Relaxed structures: CoNi3B2

In CoNi3B2, every Ni atom was replaced by Mn, Fe or Pd. Each began in the structure of CoNi3B2, and the atoms and the lattice relaxed within its symmetry.

CoPd3B2 (Fmm2), held on the lattice of CoNi3B2, spin-polarized, relaxed in PBE (Quantum ESPRESSO):
{"group": "Fmm2", "cell": {"a": 4.232, "b": 7.047, "c": 7.042}, "sites": [["B", "8b", 0.25, 0.25, 0.2557], ["Co", "4a", 0, 0, 0.3256], ["Pd", "4a", 0, 0, 0.6629], ["Pd", "8c", 0, 0.1677, 0]]}
